Relaxed structures: La2WO6

Biaxial strain was applied to La2WO6 in the (001) plane. Positive strain is tensile. The atoms and the rest of the lattice relaxed, so that the only stress is the imposed one.

La2WO6 (I-42m), -2% biaxial strain in the (001) plane, relaxed in PBEsol (VASP):
{"group": "I-42m", "cell": {"a": 4.171, "c": 16.554}, "sites": [["La", "4e", 0, 0, 0.3205], ["O", "4d", 0, 0.5, 0.25], ["O", "8i", 0.2391, 0.2391, 0.9337], ["W", "2a", 0, 0, 0]]}

La2WO6 (I-42m), -1% biaxial strain in the (001) plane, relaxed in PBEsol (VASP):
{"group": "I-42m", "cell": {"a": 4.213, "c": 16.388}, "sites": [["La", "4e", 0, 0, 0.32], ["O", "4d", 0, 0.5, 0.25], ["O", "8i", 0.2374, 0.2374, 0.9333], ["W", "2a", 0, 0, 0]]}

La2WO6 (I-42m), +1% biaxial strain in the (001) plane, relaxed in PBEsol (VASP):
{"group": "I-42m", "cell": {"a": 4.298, "c": 16.047}, "sites": [["La", "4e", 0, 0, 0.319], ["O", "4d", 0, 0.5, 0.25], ["O", "8i", 0.2342, 0.2342, 0.9326], ["W", "2a", 0, 0, 0]]}

La2WO6 (I-42m), +2% biaxial strain in the (001) plane, relaxed in PBEsol (VASP):
{"group": "I-42m", "cell": {"a": 4.341, "c": 15.873}, "sites": [["La", "4e", 0, 0, 0.3185], ["O", "4d", 0, 0.5, 0.25], ["O", "8i", 0.2327, 0.2327, 0.9322], ["W", "2a", 0, 0, 0]]}

La2WO6 (I-42m), +2% biaxial strain in the (001) plane, other dimensions held, relaxed in PBEsol (VASP):
{"group": "I-42m", "cell": {"a": 4.341, "c": 16.23}, "sites": [["La", "4e", 0, 0, 0.319], ["O", "4d", 0, 0.5, 0.25], ["O", "8i", 0.2318, 0.2318, 0.9328], ["W", "2a", 0, 0, 0]]}
